Relaxed structures: Cs2PdCl4

In Cs2PdCl4, one Pd atom in 4 was replaced by Ga or In. All runs used one cell of 28 atoms, in which the atoms and the lattice relaxed.

Ga substituting for Pd in Cs2PdCl4 (P4/mmm), 1 in 4, relaxed in PBEsol (VASP):
28
Lattice="-7.1788 7.3904 -0.0007 -7.1782 -7.3898 -0.0009 7.1794 -0.0002 9.6758" pbc="T T T"
Cl -0.002 -0.723 1.781
Cs -7.178 -3.603 2.519
Cs -10.657 -0.109 2.536
Cs -3.704 -0.107 2.536
Cs -7.181 3.298 2.612
Cl -1.65 1.521 4.744
Cl 1.647 1.52 4.745
Cl -1.658 -1.812 4.814
Cl 1.653 -1.813 4.814
Pd -0.002 -0.148 4.801
Cl -8.836 -1.812 4.85
Cl -5.523 -1.812 4.851
Pd -7.18 -0.148 4.863
Cl -8.829 1.52 4.919
Cl -5.531 1.521 4.92
Cs -0.003 -3.605 7.146
Cs -3.477 -0.107 7.128
Cs 3.474 -0.109 7.127
Cs -0.002 3.298 7.053
Cl -7.176 -0.722 7.883
Ga -0.001 -6.89 9.67
Cl -1.655 -1.704 9.67
Cl 1.653 -1.704 9.669
Pd -0.001 -0.039 9.67
Cl -1.657 1.621 9.671
Cl 1.655 1.621 9.669
Cl -5.4 1.782 9.671
Cl 5.397 1.779 9.669

In substituting for Pd in Cs2PdCl4 (P4/mmm), 1 in 4, spin-polarized, relaxed in PBEsol (VASP):
{"group": "I4/mmm", "cell": {"a": 10.678, "c": 18.021}, "sites": [["Cl", "8i", 0, 0.2465, 0], ["Cl", "8j", 0, 0.2147, 0.5], ["Cl", "16n", 0, 0.2149, 0.2451], ["Cs", "16m", 0.245, 0.245, 0.3752], ["In", "2a", 0, 0, 0], ["Pd", "2b", 0, 0, 0.5], ["Pd", "4e", 0, 0, 0.2443]]}
